Relaxed structures: SrYZn2Ga2

In SrYZn2Ga2, every Sr atom was replaced by Na, Ca, Ba or La. Each began in the structure of SrYZn2Ga2, and the atoms and the lattice relaxed within its symmetry.

NaYZn2Ga2 (P-3m1), relaxed in PBEsol (VASP):
{"group": "P-3m1", "cell": {"a": 4.432, "c": 7.002}, "sites": [["Ga", "2d", "1/3", "2/3", 0.7195], ["Na", "1a", 0, 0, 0], ["Y", "1b", 0, 0, 0.5], ["Zn", "2d", "1/3", "2/3", 0.279]]}

CaYZn2Ga2 (P-3m1), relaxed in PBEsol (VASP):
{"group": "P-3m1", "cell": {"a": 4.39, "c": 7.273}, "sites": [["Ca", "1a", 0, 0, 0], ["Ga", "2d", "1/3", "2/3", 0.7233], ["Y", "1b", 0, 0, 0.5], ["Zn", "2d", "1/3", "2/3", 0.275]]}

BaYZn2Ga2 (P-3m1), relaxed in PBEsol (VASP):
{"group": "P-3m1", "cell": {"a": 4.469, "c": 7.996}, "sites": [["Ba", "1a", 0, 0, 0], ["Ga", "2d", "1/3", "2/3", 0.6942], ["Y", "1b", 0, 0, 0.5], ["Zn", "2d", "1/3", "2/3", 0.3133]]}

LaYZn2Ga2 (P-3m1), unstable to distortion according to a learned potential, relaxed in r2SCAN (VASP):
{"group": "P-3m1", "cell": {"a": 4.412, "c": 7.705}, "sites": [["Ga", "2d", "1/3", "2/3", 0.7292], ["La", "1a", 0, 0, 0], ["Y", "1b", 0, 0, 0.5], ["Zn", "2d", "1/3", "2/3", 0.2835]]}

LaYZn2Ga2 (P-3m1), held on the lattice of SrYZn2Ga2, relaxed in r2SCAN (VASP):
{"group": "P-3m1", "cell": {"a": 4.46, "c": 7.796}, "sites": [["Ga", "2d", "1/3", "2/3", 0.7292], ["La", "1a", 0, 0, 0], ["Y", "1b", 0, 0, 0.5], ["Zn", "2d", "1/3", "2/3", 0.2838]]}

LaYZn2Ga2 (P-3m1), held on the lattice of SrYZn2Ga2, relaxed in PBEsol (VASP):
{"group": "P-3m1", "cell": {"a": 4.44, "c": 7.633}, "sites": [["Ga", "2d", "1/3", "2/3", 0.7275], ["La", "1a", 0, 0, 0], ["Y", "1b", 0, 0, 0.5], ["Zn", "2d", "1/3", "2/3", 0.2844]]}
